Orthorhombic Mn2Fe3O8 from first principles

The starting structure is that of Zn3V2O8 (Cmce), with V replaced by Mn, and Zn replaced by Fe.

VASP relaxed the atoms and the lattice in PBE+U, with PBE PAW potentials (O, Mn_pv, Fe_pv), a 520 eV cutoff, Gaussian smearing of 0.05 eV, U = 3.9 eV on Mn d, U = 5.3 eV on Fe d and 4×4×3 k-points along the computed cell's own vectors. r2SCAN was run once at that geometry, with no U, from the same starting spins. The spins are collinear and spin–orbit coupling is left out, so no moment has an orbital part. An atom's moment is the part within a sphere round it, so the atoms' moments needn't add up to the cell's. In a test, such moments on V to Ni lay typically 0.2 to 0.4 μB from measured ordered moments. In a test, a search of spin orders like the one below ended with antiparallel spins for three in four known antiferromagnets, and with parallel ones for seven in eight ferromagnets.

Computing times, on virtual CPUs of a shared server
Method | k-points | Work | Runs | Total CPU time
PBE+U (VASP) | 4×4×3 | 1 cell of 26 atoms, relaxed | 10 | 7.7 h
r2SCAN (VASP) | 4×4×3 | 1 cell of 26 atoms, fixed geometry | 1 | 88 min
A total includes any relaxation, mostly from another method's geometry, and further runs for band edges, spin states, other properties or references, whose cells and meshes can differ.

A machine-learned potential finds that the relaxed structure, once disturbed, distorts and gains about 69 meV per atom or more. In a metal, r2SCAN tends to overstate moments. The PBE+U formation energy is against the pure elements, each relaxed by the same method but with no U on Mn or Fe. It includes the fitted corrections of Wang et al. (2021) that the Materials Project uses: −0.687 eV for each O, −1.668 eV for each Mn and −2.256 eV for each Fe. In a test on known compounds, such values lay typically 0.05 eV per atom from measured enthalpies, and over 0.18 in one case of ten. It doesn't show whether the crystal is stable against other compounds.

Net spin moment of the 26-atom cell: PBE+U gives 16.00 μB, r2SCAN gives 16.00 μB
Formation energy: PBE+U gives −1.599 eV/atom
Volume: PBE+U gives 11.63 Å³ per atom

In PBE+U the state given has antiparallel spins that don't cancel, and no gap or one of under 0.1 eV. Its spins started with sizes of 5 μB on Mn and 5 μB on Fe. The crystal was first relaxed from a start with parallel spins, and two other patterns of signs were then tried at that geometry. The lower lay 40 meV per atom of Fe or Mn below the first state, so it was relaxed in its turn and is the one given. The first had parallel spins, with a net moment of 44.00 μB for this cell. An order that wasn't tried may lie lower. The relaxation kept the symmetry of the atoms and their starting spins. Any distortions of under 0.02 Å were then averaged out.

The crystal is orthorhombic, Cmce (No. 64), with a = 5.929 Å, b = 11.728 Å, c = 8.697 Å. These and the sites are of the conventional cell, and the computed one has 26 atoms.

Element | Site | Position | Spin moment in PBE+U (μB) | Spin moment in r2SCAN (μB)
O | 16g | 0.2416, 0.3850, 0.0165 | 0.29 | 0.25
O | 8f | 0, 0.4945, 0.2649 | 0.25 | 0.26
O | 8f | 0, 0.2566, 0.2611 | 0.24 | 0.23
Mn | 8f | 0, 0.1275, 0.3876 | −3.54 | −3.12
Fe | 8e | 1/4, 0.3693, 1/4 | 4.25 | 4.03
Fe | 4a | 0, 0, 0 | 4.25 | 4.04